Relaxed structures: SiO2

One point defect at a time was put into SiO2: O vacancy (site 1 of 4); O vacancy (site 4 of 4); Si vacancy (site 1 of 2). The perfect cell has 36 atoms. Its lattice was held, and the atoms relaxed.

A neutral O vacancy (site 1 of 4) in SiO2 (P21), 36-atom cell, relaxed in PBEsol (Quantum ESPRESSO):
35
Lattice="0 8.3221 0 -7.517 0 -4.3383 -7.4321 0 4.4929" pbc="T T T"
Si -5.547 7.917 -2.89
Si -9.717 4.649 -2.73
O -10.092 6.217 -2.67
O -5.282 6.322 -2.671
O -8.772 0.207 -2.648
O -4.237 0.432 -2.406
O -5.956 3.812 -2.351
O -11.353 0.081 -2.016
O -3.477 4.619 -1.808
Si -7.465 0.394 -1.687
O -8.489 4.362 -1.72
Si -2.859 0.577 -1.568
O -7.379 1.966 -1.261
Si -7.15 3.565 -1.29
O -2.694 2.138 -1.18
Si -12.212 3.7 -1.198
O -12.657 2.154 -1.032
O -7.735 7.906 -0.297
O -2.991 8.028 -0.204
O -13.145 8.125 -0.01
O -1.74 4.224 0.114
O -6.722 4.137 0.169
O -11.719 4.36 0.204
Si -7.715 7.801 1.321
Si -2.67 7.802 1.371
Si -7.209 4.673 1.621
Si -12.184 4.796 1.7
O -7.663 6.221 1.65
O -6.425 0.291 1.879
O -9.057 0.084 1.999
O -8.453 3.752 2.107
O -3.487 3.771 2.061
O -5.963 4.568 2.643
Si -5.244 0.577 2.955
Si -9.677 3.681 3.166

A neutral O vacancy (site 4 of 4) in SiO2 (P21), 36-atom cell, relaxed in PBEsol (Quantum ESPRESSO):
35
Lattice="0 8.3221 0 -7.517 0 -4.3383 -7.4321 0 4.4929" pbc="T T T"
Si -5.398 7.846 -2.886
Si -9.576 4.718 -2.805
O -5.107 6.261 -2.839
O -9.059 0.435 -2.432
O -10.688 3.846 -2.004
O -8.197 4.639 -1.956
O -5.7 3.883 -1.817
O -11.516 8.005 -1.755
O -6.555 8.178 -1.805
Si -2.847 0.494 -1.436
O -2.481 2.06 -1.386
Si -12.182 3.643 -1.403
Si -7.891 0.633 -1.323
O -7.592 2.205 -1.098
Si -7.145 3.77 -1.06
O -3.342 0.005 0.03
O -1.847 4.165 0.023
O -13.317 0.004 0.134
O -8.399 0.005 0.083
O -12.264 4.167 0.13
Si -7.123 4.567 1.212
O -7.565 6.132 1.255
O -2.454 6.276 1.434
Si -7.863 7.704 1.48
Si -2.819 7.842 1.489
Si -12.154 4.694 1.66
O -6.52 0.165 1.933
O -5.663 4.453 1.94
O -11.48 0.332 1.985
O -8.158 3.702 2.131
O -10.648 4.494 2.232
O -9.01 7.903 2.612
O -5.049 2.075 2.948
Si -5.34 0.49 2.992
Si -9.52 3.618 3.007

A neutral Si vacancy (site 1 of 2) in SiO2 (P21), 36-atom cell, spin-polarized, relaxed in PBEsol (Quantum ESPRESSO):
35
Lattice="0 8.3221 0 -7.517 0 -4.3383 -7.4321 0 4.4929" pbc="T T T"
Si -9.847 4.581 -2.723
O -10.077 6.181 -2.719
O -8.77 0.231 -2.516
O -6.175 4.642 -2.353
O -6.215 7.944 -2.138
O -7.066 2.154 -1.714
O -8.676 4.248 -1.66
O -3.634 4.637 -1.745
O -11.276 8.266 -1.727
Si -7.467 0.584 -1.605
Si -2.885 0.503 -1.468
Si -2.383 3.678 -1.353
Si -7.159 3.755 -1.405
O -2.823 2.119 -1.34
Si -12.723 0.388 -1.153
Si -12.34 3.553 -1.161
O -12.682 1.989 -0.883
O -7.816 0.132 -0.078
O -3.102 8.18 0.002
O -1.881 4.095 0.132
O -13.31 7.73 0.08
O -6.79 3.998 0.158
O -11.826 4.145 0.255
O -11.739 6.566 1.034
O -7.574 6.217 1.378
Si -7.686 7.831 1.419
Si -2.66 7.789 1.518
Si -7.282 4.634 1.568
Si -12.13 5.032 1.581
O -6.333 0.143 2.038
O -11.584 0.201 1.991
O -3.658 3.75 2.058
O -8.626 3.874 2.06
O -8.969 8.256 2.318
O -6.13 4.378 2.681
